Relaxed structures: PbSbO2I

The outermost plane of I on both faces of a (110) film of PbSbO2I was replaced by Cl or Br. The film has 30 atoms in its cell. They relaxed, at the in-plane lattice that an earlier step gave it.

A (110) film of PbSbO2I, about 11 Å thick (on the ordered crystal's own axes), relaxed in PBEsol:
30
Lattice="7.8325 0.0698 0 -1.7963 8.3286 0 0 0 23.8828" pbc="T T F"
I -0.752 6.647 6.511
O 3.375 3.419 7.231
Pb 3.41 7.378 7.285
Sb 1.625 4.05 7.828
O 3.659 0.532 8.01
O 2.248 5.841 8.558
Sb 4.115 2.289 8.806
Pb 0.415 7.348 9.218
O 2.257 3.037 9.489
I 4.924 8.244 9.788
I -0.809 4.443 10.297
O 3.484 1.334 10.792
Pb 3.53 5.357 10.845
Sb 1.699 2.089 11.447
O 1.874 6.819 11.601
O 2.31 3.805 12.281
Sb 4.281 0.207 12.436
Pb 0.653 5.267 13.038
O 2.496 0.961 13.09
I 4.992 6.181 13.585
I 7.092 2.45 14.095
O 1.927 7.587 14.393
Pb 3.769 3.276 14.665
Sb 0.068 8.335 15.077
O 1.935 4.783 15.325
O 2.321 1.764 15.873
Sb 2.559 6.574 16.055
Pb 0.773 3.246 16.598
O 0.808 7.205 16.652
I 4.936 3.977 17.372

A (110) film of PbSbO2I, about 11 Å thick (on the ordered crystal's own axes), with Cl for the outermost I, relaxed in PBEsol:
30
Lattice="7.8325 0.0698 0 -1.7963 8.3286 0 0 0 23.8542" pbc="T T F"
Cl 0.331 6.456 6.376
Pb 2.813 7.297 6.97
O 3.203 3.369 7.256
Sb 1.473 4.023 7.917
O 3.387 0.514 8.018
O 2.191 5.785 8.657
Sb 3.997 2.234 8.785
Pb 0.437 7.303 9.452
I 4.856 8.134 9.492
O 2.22 3.069 9.594
I -0.889 4.334 10.358
O 3.348 1.194 10.723
Pb 3.542 5.403 10.712
Sb 1.662 2.105 11.495
O 1.826 6.838 11.509
O 2.357 3.786 12.345
Sb 4.318 0.19 12.36
O 2.632 1.102 13.131
Pb 0.641 5.221 13.142
I 5.073 6.29 13.496
O 1.963 7.555 14.261
I 7.161 2.56 14.362
Pb 3.746 3.321 14.403
Sb 1.983 0.061 15.069
O 1.993 4.839 15.198
O 2.593 1.782 15.836
Sb 2.711 6.601 15.937
O 0.981 7.255 16.598
Pb 1.371 3.327 16.884
Cl 3.853 4.168 17.479

A (110) film of PbSbO2I, about 11 Å thick (on the ordered crystal's own axes), with Br for the outermost I, relaxed in PBEsol:
30
Lattice="7.8325 0.0698 0 -1.7963 8.3286 0 0 0 23.8542" pbc="T T F"
Br -0.825 6.634 6.752
O 3.386 3.408 7.197
Pb 3.503 7.384 7.324
Sb 1.641 4.053 7.792
O 3.692 0.516 7.98
O 2.256 5.846 8.51
Sb 4.119 2.282 8.78
Pb 0.414 7.34 9.162
O 2.251 3.019 9.445
I 4.939 8.264 9.846
I -0.803 4.444 10.286
O 3.495 1.345 10.78
Pb 3.537 5.355 10.85
Sb 1.703 2.086 11.425
O 1.878 6.815 11.602
O 2.306 3.809 12.252
Sb 4.277 0.209 12.429
Pb 0.647 5.269 13.004
O 2.485 0.95 13.074
I 4.986 6.18 13.569
I 7.077 2.43 14.008
O 1.933 7.605 14.41
Pb 3.77 3.284 14.692
Sb 0.065 8.342 15.074
O 1.928 4.778 15.344
O 2.288 1.779 15.874
Sb 2.542 6.572 16.062
Pb 0.681 3.241 16.53
O 0.798 7.216 16.657
Br 5.008 3.99 17.102
